Relaxed structures: TiSe2O6

In TiSe2O6, one Ti atom in 4 was replaced by Sc, V or Bi. All runs used one cell of 36 atoms, in which the atoms and the lattice relaxed.

TiSe2O6 (R3), relaxed in r2SCAN+D3(BJ) (doubtful):
{"group": "R3", "cell": {"a": 4.903, "c": 18.342}, "sites": [["O", "9b", 0.0025, 0.3723, 0.269], ["O", "9b", 0.0027, 0.6309, 0.3972], ["Se", "3a", 0, 0, 0.5634], ["Se", "3a", 0, 0, 0.7696], ["Ti", "3a", 0, 0, 0]]}

TiSe2O6 (R3), relaxed in rVV10:
{"group": "R3", "cell": {"a": 5.006, "c": 17.823}, "sites": [["O", "9b", 0.0362, 0.7028, 0.7331], ["O", "9b", 0.0388, 0.3342, 0.5996], ["Se", "3a", 0, 0, 0.5593], ["Se", "3a", 0, 0, 0.7736], ["Ti", "3a", 0, 0, 0.0004]]}

Sc substituting for Ti in TiSe2O6 (R3), 1 in 4, relaxed in r2SCAN+D3(BJ) (doubtful):
{"group": "R3", "cell": {"a": 9.907, "c": 18.087}, "sites": [["O", "9b", 0.0032, 0.1834, 0.4003], ["O", "9b", 0.0035, 0.82, 0.2675], ["O", "9b", 0.0224, 0.1769, 0.0682], ["O", "9b", 0.023, 0.6715, 0.0615], ["O", "9b", 0.0234, 0.3541, 0.9387], ["O", "9b", 0.0254, 0.8476, 0.9251], ["O", "9b", 0.1643, 0.1453, 0.6036], ["O", "9b", 0.1652, 0.02, 0.7331], ["Sc", "3a", 0, 0, 0.9971], ["Se", "3a", 0, 0, 0.5644], ["Se", "3a", 0, 0, 0.7722], ["Se", "9b", 0.1684, 0.3385, 0.1045], ["Se", "9b", 0.1708, 0.3446, 0.894], ["Ti", "9b", 0.0003, 0.5006, 0.0012]]}

Sc substituting for Ti in TiSe2O6 (R3), 1 in 4, relaxed in rVV10:
{"group": "R3", "cell": {"a": 10.107, "c": 17.612}, "sites": [["O", "9b", 0.0045, 0.1834, 0.4027], ["O", "9b", 0.0049, 0.8195, 0.2646], ["O", "9b", 0.021, 0.6696, 0.064], ["O", "9b", 0.0222, 0.1761, 0.071], ["O", "9b", 0.0223, 0.3551, 0.9359], ["O", "9b", 0.0251, 0.8498, 0.923], ["O", "9b", 0.1657, 0.1464, 0.6009], ["O", "9b", 0.1662, 0.0195, 0.7353], ["Sc", "3a", 0, 0, 0.9983], ["Se", "3a", 0, 0, 0.5605], ["Se", "3a", 0, 0, 0.7762], ["Se", "9b", 0.1689, 0.339, 0.1085], ["Se", "9b", 0.1704, 0.3432, 0.8899], ["Ti", "9b", 0.1664, 0.833, 0.3348]]}

V substituting for Ti in TiSe2O6 (R3), 1 in 4, spin-polarized, relaxed in r2SCAN+D3(BJ) (doubtful):
{"group": "R3", "cell": {"a": 9.759, "c": 18.319}, "sites": [["O", "9b", 0.0117, 0.1641, 0.0625], ["O", "9b", 0.0119, 0.8478, 0.9376], ["O", "9b", 0.0186, 0.6693, 0.0641], ["O", "9b", 0.0187, 0.3493, 0.9355], ["O", "9b", 0.1481, 0.6691, 0.9355], ["O", "9b", 0.1482, 0.4792, 0.064], ["O", "9b", 0.1657, 0.0178, 0.7306], ["O", "9b", 0.166, 0.1474, 0.6018], ["Se", "3a", 0, 0, 0.5626], ["Se", "3a", 0, 0, 0.7697], ["Se", "9b", 0.005, 0.5012, 0.7691], ["Se", "9b", 0.0053, 0.5039, 0.5641], ["Ti", "9b", 0.0006, 0.5004, 0], ["V", "3a", 0, 0, 0.0002]]}

V substituting for Ti in TiSe2O6 (R3), 1 in 4, spin-polarized, relaxed in rVV10:
{"group": "R3", "cell": {"a": 9.961, "c": 17.817}, "sites": [["O", "9b", 0.0103, 0.1626, 0.0654], ["O", "9b", 0.0104, 0.8483, 0.9356], ["O", "9b", 0.0174, 0.6674, 0.0669], ["O", "9b", 0.0181, 0.3504, 0.9325], ["O", "9b", 0.1471, 0.6676, 0.933], ["O", "9b", 0.1481, 0.4802, 0.0663], ["O", "9b", 0.1669, 0.0177, 0.7329], ["O", "9b", 0.1679, 0.1478, 0.5988], ["Se", "3a", 0, 0, 0.5582], ["Se", "3a", 0, 0, 0.7734], ["Se", "9b", 0.0048, 0.5013, 0.7732], ["Se", "9b", 0.0059, 0.5044, 0.5602], ["Ti", "9b", 0.0008, 0.5004, 0.0002], ["V", "3a", 0, 0, 0.0008]]}

Bi substituting for Ti in TiSe2O6 (R3), 1 in 4, spin-polarized, relaxed in r2SCAN+D3(BJ) (doubtful):
{"group": "R3", "cell": {"a": 9.809, "c": 18.972}, "sites": [["Bi", "3a", 0, 0, 0.9974], ["O", "9b", 0.0094, 0.1821, 0.4011], ["O", "9b", 0.0108, 0.8279, 0.2665], ["O", "9b", 0.0197, 0.1789, 0.079], ["O", "9b", 0.0211, 0.8404, 0.9161], ["O", "9b", 0.0253, 0.6799, 0.0529], ["O", "9b", 0.0268, 0.3465, 0.947], ["O", "9b", 0.1662, 0.145, 0.6049], ["O", "9b", 0.1664, 0.0214, 0.7305], ["Se", "3a", 0, 0, 0.5672], ["Se", "3a", 0, 0, 0.769], ["Se", "9b", 0.1721, 0.8215, 0.1035], ["Se", "9b", 0.1746, 0.3557, 0.8954], ["Ti", "9b", 0.1661, 0.3339, 0.3343]]}

Bi substituting for Ti in TiSe2O6 (R3), 1 in 4, spin-polarized, relaxed in rVV10:
{"group": "R3", "cell": {"a": 10.003, "c": 18.515}, "sites": [["Bi", "3a", 0, 0, 0.9975], ["O", "9b", 0.0133, 0.1828, 0.4046], ["O", "9b", 0.0141, 0.8303, 0.2627], ["O", "9b", 0.0195, 0.18, 0.0835], ["O", "9b", 0.0245, 0.8432, 0.9102], ["O", "9b", 0.0255, 0.6812, 0.0528], ["O", "9b", 0.0261, 0.3483, 0.9461], ["O", "9b", 0.1666, 0.1472, 0.6035], ["O", "9b", 0.1679, 0.0221, 0.7335], ["Se", "3a", 0, 0, 0.5646], ["Se", "3a", 0, 0, 0.7738], ["Se", "9b", 0.1734, 0.8201, 0.1073], ["Se", "9b", 0.175, 0.359, 0.8912], ["Ti", "9b", 0.1675, 0.3352, 0.3349]]}
